W2RhAl (I4/mmm)

This crystal was derived from W2RhCo (I4/mmm) by replacing Co by Al.

Our DFT code relaxed the cell in PBEsol, with our DFT code's soft PAW datasets, plane waves to 420 eV, Gaussian smearing of 0.1 eV. A copy was also relaxed with the hybrid HSE06 (our DFT code).

Computing times, on virtual CPUs of a shared AMD EPYC server
Method | k-points | One run
PBEsol (our DFT code) | 14×14×14 | 36 s on 1 CPU
r2SCAN (our DFT code) | 14×14×14 | 40 s on 1 CPU
HSE06 (our DFT code) | 11×11×11 | 26 s on 8 CPUs
RPA@r2SCAN (VASP) | n/a | not given
PBEsol+DMFT (w2dynamics) | 16×16×16 | not given
One run is the wall time to compute the 4-atom cell from scratch, at fixed geometry with those k-points, plus any analysis of its bands, orbitals and charges, which differs between methods. The RPA's time for a cell covers about twenty starts of its program, on the primitive cell and several k-meshes, which count as one run. DMFT's k-points and times are for primitive cells, which can have fewer atoms, and one run covers its bands and all the iterations of its loop.

A machine-learned potential finds that this structure, once disturbed, distorts and gains at least 56 meV per atom. The plasma energy is the unscreened one, from the bands' slopes on the Fermi surface, which was sampled on a fine grid of its own, and not on the k-mesh. It is not the plasmon's energy, which is shifted by transitions between bands. Among metals that have been measured, Drude fits to optical data mostly come within 10% of such values for simple and noble metals. They are up to about 40% lower for transition metals and their compounds, and lower still for strongly correlated ones. The mean over directions is a root mean square. Spin-orbit coupling can matter with W: in tests on metals with 5d elements, it lowered the plasma energy by 5% typically and 17% at most. The product ρλ of resistivity and mean free path follows from the Fermi surface alone, which was sampled on a fine grid of its own, and not on the k-mesh. It assumes one mean free path λ for all electrons, and gives neither ρ nor λ by itself. The smaller it is, the less resistivity a thin film's or wire's surfaces add. As a guide to real films it is rough: among metals that have been measured, fits to resistivity against thickness match it for some, and are larger for most, at times tenfold. The mean over directions is a harmonic one, and can be far from the value in any one direction: here the values in the basal plane and along c differ by a factor of up to 1.6. Spin-orbit coupling can matter with W: in tests on W and Pt, it raised ρλ by 10 to 25%. HSE06 tends to make a metal's bands too wide and its moments too large, so a GGA is often nearer to measurement.

The crystal is tetragonal, I4/mmm (No. 139), with a = 3.691 Å, c = 8.629 Å. Its sites are Al 2a (0, 0, 0); Rh 2b (0, 0, 1/2); W 4d (0, 1/2, 1/4).

Formation energy (eV/atom): PBEsol gives −0.190, HSE06 gives −0.231
Volume per atom (Å³): PBEsol gives 14.69, HSE06 gives 14.75
Drude plasma energy (mean over directions), in eV: PBEsol gives 6.01
Resistivity times mean free path, ρλ (mean over directions), in 10⁻¹⁶ Ω m²: PBEsol gives 8.43

It has no band gap in PBEsol, and the states at the Fermi level are mainly W d and Rh d. It has none in HSE06 either. Dynamical mean-field theory (PBEsol+DMFT in w2dynamics; U = 4.5 eV and J = 0.67 eV on Rh d) describes the paramagnet at 600 K. Such results depend on U and J. The paramagnet is a Fermi liquid. It has a mass enhancement of 1.0 and no large unscreened d moment.

At 0 K, PBEsol finds it unstable against strain, though HSE06 finds no imaginary vibration at the zone centre. The RPA's numerical error is about 5 meV per atom in a crystal with a clear gap and 15 in one without, or at times three times that, so it doesn't resolve smaller differences. In RPA@r2SCAN (VASP), at the PBEsol geometry and so with some strain energy, this crystal's formation energy from the elements is −0.167 eV/atom.